Magnetic moments of Hf10NiBi5 (I422)

The starting structure is that of Hf10MnSb5 (I422), with Mn replaced by Ni, and Sb replaced by Bi.

Method
VASP relaxed the atoms and the lattice in PBE, with PBE PAW potentials (Ni_pv, Hf_pv, Bi), a 520 eV cutoff, Gaussian smearing of 0.1 eV and 5×5×5 k-points along the computed cell's own vectors. The spins are collinear and spin–orbit coupling is left out, so no moment has an orbital part. An atom's moment is the part within a sphere round it, so the atoms' moments needn't add up to the cell's.

Computing times, on virtual CPUs of a shared Intel Xeon server
Method | k-points | Work | Runs | Total CPU time
PBE (VASP) | 5×5×5 | 1 cell of 16 atoms, relaxed | 2 | 62 min
A total includes any relaxation, mostly from another method's geometry, and further runs for band edges, spin states, other properties or references, whose cells and meshes can differ.

The PBE formation energy is against the pure elements, each relaxed by the same method, and has no fitted corrections. In a test on known compounds, such values lay typically 0.05 eV per atom from measured enthalpies, and over 0.18 in one case of ten. It doesn't show whether the crystal is stable against other compounds.

Structure
The crystal is tetragonal, I422 (No. 97), with a = 11.239 Å, c = 5.623 Å. These and the sites are of the conventional cell, and the computed one has 16 atoms.

Element | Site | Position | Spin moment in PBE (μB)
Ni | 2b | 0, 0, 1/2 | 0.00
Hf | 16k | 0.2173, 0.0733, 0.2615 | 0.00
Hf | 4c | 0, 1/2, 0 | 0.00
Bi | 8j | 0.1664, 0.3336, 1/4 | 0.00
Bi | 2a | 0, 0, 0 | 0.00

Results
Net spin moment of the 16-atom cell: PBE gives 0.00 μB
Formation energy: PBE gives −0.139 eV/atom
Volume: PBE gives 22.20 Å³ per atom

In PBE the state given has no atom with a moment of 0.1 μB or more, and no gap or one of under 0.1 eV. Its spins started with sizes of 1.5 μB on Ni. The crystal was relaxed from a start with parallel spins. No antiparallel start was tried, and one might keep its moments. The relaxation kept the symmetry of the atoms and their starting spins. Any distortions of under 0.02 Å were then averaged out.